Relaxed structures: SnSi7

In SnSi7, one Si atom in 28 (site 1 of 7) was replaced by P or In. All runs used one cell of 32 atoms, in which the atoms and the lattice relaxed.

P substituting for Si (site 1 of 7) in SnSi7 (P3m1), 1 in 28, relaxed in r2SCAN (VASP):
{"group": "P3m1", "cell": {"a": 7.855, "c": 12.942}, "sites": [["P", "1a", 0, 0, 0.0252], ["Si", "1a", 0, 0, 0.2058], ["Si", "1a", 0, 0, 0.5482], ["Si", "1a", 0, 0, 0.7295], ["Si", "1c", "2/3", "1/3", 0.2683], ["Si", "1c", "2/3", "1/3", 0.7852], ["Si", "1c", "2/3", "1/3", 0.9679], ["Si", "3d", 0.0008, 0.5004, 0.7286], ["Si", "3d", 0.0017, 0.5009, 0.5467], ["Si", "3d", 0.1664, 0.3328, 0.2643], ["Si", "3d", 0.1664, 0.3329, 0.7873], ["Si", "3d", 0.1679, 0.3359, 0.9701], ["Si", "3d", 0.5006, 0.0011, 0.21], ["Si", "3d", 0.5011, 0.0022, 0.028], ["Sn", "1c", "2/3", "1/3", 0.4682], ["Sn", "3d", 0.1657, 0.3314, 0.4654]]}

P substituting for Si (site 1 of 7) in SnSi7 (P3m1), 1 in 28, relaxed in PBEsol (GPAW):
{"group": "P3m1", "cell": {"a": 7.846, "c": 12.91}, "sites": [["P", "1a", 0, 0, 0.0246], ["Si", "1a", 0, 0, 0.2054], ["Si", "1a", 0, 0, 0.5484], ["Si", "1a", 0, 0, 0.7302], ["Si", "1c", "2/3", "1/3", 0.2684], ["Si", "1c", "2/3", "1/3", 0.785], ["Si", "1c", "2/3", "1/3", 0.968], ["Si", "3d", 0.0011, 0.5006, 0.7294], ["Si", "3d", 0.0024, 0.5012, 0.547], ["Si", "3d", 0.1664, 0.3328, 0.7877], ["Si", "3d", 0.1664, 0.3328, 0.2635], ["Si", "3d", 0.1677, 0.3353, 0.9709], ["Si", "3d", 0.5008, 0.0015, 0.21], ["Si", "3d", 0.5012, 0.0025, 0.0277], ["Sn", "1c", "2/3", "1/3", 0.4681], ["Sn", "3d", 0.1655, 0.3311, 0.4643]]}

In substituting for Si (site 1 of 7) in SnSi7 (P3m1), 1 in 28, relaxed in r2SCAN (VASP):
{"group": "P3m1", "cell": {"a": 7.871, "c": 13.167}, "sites": [["In", "1a", 0, 0, 0.0298], ["Si", "1a", 0, 0, 0.2222], ["Si", "1a", 0, 0, 0.5489], ["Si", "1a", 0, 0, 0.7285], ["Si", "1c", "2/3", "1/3", 0.2639], ["Si", "1c", "2/3", "1/3", 0.7878], ["Si", "1c", "2/3", "1/3", 0.969], ["Si", "3d", 0.0018, 0.5009, 0.2083], ["Si", "3d", 0.0032, 0.5016, 0.026], ["Si", "3d", 0.1675, 0.3349, 0.2702], ["Si", "3d", 0.1684, 0.3367, 0.7849], ["Si", "3d", 0.1746, 0.3492, 0.9636], ["Si", "3d", 0.5009, 0.0017, 0.7267], ["Si", "3d", 0.5018, 0.0036, 0.5489], ["Sn", "1c", "2/3", "1/3", 0.462], ["Sn", "3d", 0.1682, 0.3364, 0.4673]]}

In substituting for Si (site 1 of 7) in SnSi7 (P3m1), 1 in 28, relaxed in PBEsol (GPAW):
{"group": "P3m1", "cell": {"a": 7.858, "c": 13.142}, "sites": [["In", "1a", 0, 0, 0.03], ["Si", "1a", 0, 0, 0.2222], ["Si", "1a", 0, 0, 0.5486], ["Si", "1a", 0, 0, 0.7286], ["Si", "1c", "2/3", "1/3", 0.2634], ["Si", "1c", "2/3", "1/3", 0.7883], ["Si", "1c", "2/3", "1/3", 0.9697], ["Si", "3d", 0.0021, 0.501, 0.2082], ["Si", "3d", 0.0033, 0.5016, 0.0259], ["Si", "3d", 0.1676, 0.3351, 0.2702], ["Si", "3d", 0.1682, 0.3365, 0.7848], ["Si", "3d", 0.174, 0.348, 0.9639], ["Si", "3d", 0.501, 0.002, 0.7271], ["Si", "3d", 0.5022, 0.0044, 0.5489], ["Sn", "1c", "2/3", "1/3", 0.4609], ["Sn", "3d", 0.1684, 0.3368, 0.467]]}
